Tetragonal TaAgGe2 from first principles

TaAgGe2 was built from TaCuGe2 (P4/nmm) by replacing Cu by Ag.

How was it computed?
We optimised the atoms and lattice with plane-wave r2SCAN in our DFT code, keeping the symmetry. For comparison we relaxed it with the hybrid HSE06 (our DFT code) and PBEsol (our DFT code).

Computing times, on virtual CPUs of a shared AMD EPYC server
Method | k-points | One run
r2SCAN (our DFT code) | 10×10×4 | 84 s on 1 CPU
PBEsol (our DFT code) | 10×10×4 | 52 s on 1 CPU
TM (VASP) | 10×10×4 | not given
r2SCAN+SOC (our DFT code) | 10×10×4 | 93 s on 2 CPUs
HSE06 (our DFT code) | 8×8×3 | 63 s on 4 CPUs
One run is the wall time to compute the 8-atom cell from scratch, at fixed geometry with those k-points, plus any analysis of its bands, orbitals and charges, which differs between methods.

The resistivity is only the part that phonons cause in a perfect, ordered crystal, by the Boltzmann equation with harmonic phonons and no thermal expansion. In tests, half of 74 compounds measured 1.1 to 2 times r2SCAN's value, or 1.2 to 2.1 times PBEsol's, in part from their defects. A quarter measured more, carbides often several times as much, and a few about a third less than was computed. Spin-orbit coupling is left out, and can matter with Ta: in tests with Ta, W, Re, Ir and Pt, leaving it out put the resistivity 4 to 36% low. The mean over directions is the inverse of the mean conductivity, and is near a polycrystal's value. HSE06 tends to make a metal's bands too wide and its moments too large, so a GGA is often nearer to measurement.

Where are the atoms?
The crystal is tetragonal (P4/nmm). Its primitive cell in fractional coordinates:
a, b, c = 3.743, 3.743, 9.558 Å; α, β, γ = 90°, 90°, 90°
Ag 0 0 0
Ag 0.5 0.5 0
Ge 0 0 0.5
Ge 0.5 0.5 0.5
Ge 0.5 0 0.7883
Ge 0 0.5 0.2117
Ta 0.5 0 0.2894
Ta 0 0.5 0.7106

What does the calculation predict?
Method | Formation energy (eV/atom) | Volume per atom (Å³) | Resistivity from phonons at 300 K (mean over directions), in μΩ cm | Bulk modulus (GPa)
r2SCAN | −0.004 | 16.74 | 51.2 | n/a
HSE06 | −0.057 | 16.69 | n/a | 141
PBEsol | −0.098 | 16.37 | 50.3 | 148

It has no band gap in r2SCAN. It has none in HSE06 either.

What is known of its stability?
At 0 K, r2SCAN finds no imaginary vibration in a supercell of 256 atoms, though the machine-learned potential PET-OMat-S finds it unstable against strain.